Monoclinic Co2AgNi5 from first principles

This crystal was derived from Co2AgCu5 (P2; itself made from Cu by substitution) by replacing Cu by Ni.

Structure relaxed by PBEsol in the program VASP. Also run on that structure: r2SCAN (VASP). Relaxed separately: the machine-learned potential PET-OMat-S.

Computing times, on virtual CPUs of a shared Intel Xeon server
Method | k-points | One run
PBEsol (VASP) | 9×7×8 | not given
r2SCAN (VASP) | 9×7×8 | not given
PET-OMat-S | n/a | under 1 s on 1 CPU
PBEsol+DMFT (w2dynamics) | 8×8×8 | 26 min on 16 CPUs
One run is the wall time to compute the 8-atom cell from scratch, at fixed geometry with those k-points, plus any analysis of its bands, orbitals and charges, which differs between methods. DMFT's k-points and times are for primitive cells, which can have fewer atoms, and one run covers its bands and all the iterations of its loop.

The density of states is a broadened average over interpolated bands, and can be 20% or more from the value at the Fermi level itself. The spins were started parallel, and another order may lie lower.

{"space_group": "P2 (No. 3)", "abc_angstrom": [4.29, 5.1, 4.308], "angles": [90, 108.32, 90], "sites": [["Co", "1d", 0.5, 0.0193, 0.5], ["Co", "1b", 0, 0.2489, 0.5], ["Ni", "1a", 0, 0.0142, 0], ["Ni", "1a", 0, 0.4842, 0], ["Ni", "1b", 0, 0.7499, 0.5], ["Ni", "1c", 0.5, 0.2467, 0], ["Ni", "1d", 0.5, 0.4883, 0.5], ["Ag", "1c", 0.5, 0.7484, 0]]}

Property | PBEsol | PET-OMat-S | r2SCAN
Formation energy (eV/atom) | 0.147 | 0.146 | n/a
Spin moment per atom (μB) | 0.79 | n/a | 0.88
Volume per atom (Å³) | 11.19 | 11.64 | n/a
Bulk modulus (GPa) | n/a | 178 | n/a
Density of states at E_F (states/eV per atom) | 1.26 | n/a | 0.96

It has no band gap in PBEsol, and the states at the Fermi level are mainly Ni d and Co d. Dynamical mean-field theory (PBEsol+DMFT in w2dynamics; U = 7.3 eV and J = 0.88 eV on Co d; U = 8.5 eV and J = 0.93 eV on Ni d) describes the paramagnet at 600 K. Such results depend on U and J. The paramagnet is a metal whose quasiparticles are damped, so its mass enhancement is rough. It has a mass enhancement of 2.9 and unscreened d moments of up to 1.3 μB.

At 0 K, PET-OMat-S finds no imaginary vibration in a supercell of 64 atoms. In PBEsol it is unstable against its elements.